LaPO3 (R3m)

This crystal was modelled from LaAsO3 (R3m) by replacing As by P.

How was it computed?
r2SCAN: meta-GGA DFT (VASP), gave the structure
HSE06: hybrid DFT (VASP), at the r2SCAN geometry
PBEsol: plane-wave DFT (Quantum ESPRESSO), relaxed for itself

Computing times, on virtual CPUs of a shared Intel Xeon server
Method | k-points | One run
r2SCAN (VASP) | 6×6×6 | not given
PBEsol (Quantum ESPRESSO) | 6×6×6 | 2.4 min on 1 CPU
MS2 (VASP) | 6×6×6 | not given
r2SCANh (VASP) | 3×3×3 | not given
HSE06 (VASP) | 3×3×3 | not given
HSE06+BSE (VASP) | 7×7×7 | not given
One run is the wall time to compute the 5-atom cell from scratch, at fixed geometry with those k-points, plus any analysis of its bands, orbitals and charges, which differs between methods. The time of a method with +BSE in its name includes its semilocal bands and screening, but not the run whose gap it borrows.

The cell's proportions changed by 31% as it relaxed. The formation energy's elemental references include orthorhombic P.

What does the calculation predict?
Band gap (eV): r2SCAN gives 3.74, HSE06 gives 4.80, PBEsol gives 3.39
Formation energy (eV/atom): r2SCAN gives −2.880, PBEsol gives −2.676
Volume per atom (Å³): r2SCAN gives 15.74, PBEsol gives 15.65
Harmonic-mean hole mass (m_e): r2SCAN gives 1.44
Highest TO phonon at Γ (cm⁻¹): PBEsol gives 886

In r2SCAN the gap is indirect; the valence edge is mainly O p; the conduction edge is mainly La f and La d. TASK in the program GPAW has no result, as it didn't converge within the allowed steps.

What is known of its stability?
At 0 K, PBEsol finds it unstable, with imaginary vibration at the zone centre (down to 63i cm⁻¹).

Where are the atoms?
{"space_group": "R3m (No. 160, hexagonal axes)", "abc_angstrom": [6.481, 6.481, 6.493], "angles": [90, 90, 120], "sites": [["O", "9b", 0.2507, 0.1253, 0.257], ["P", "3a", 0, 0, 0.3747], ["La", "3a", 0, 0, 0.9192]]}

La has 6 O at 2.33 to 2.61 and 1 P at 2.96 Å.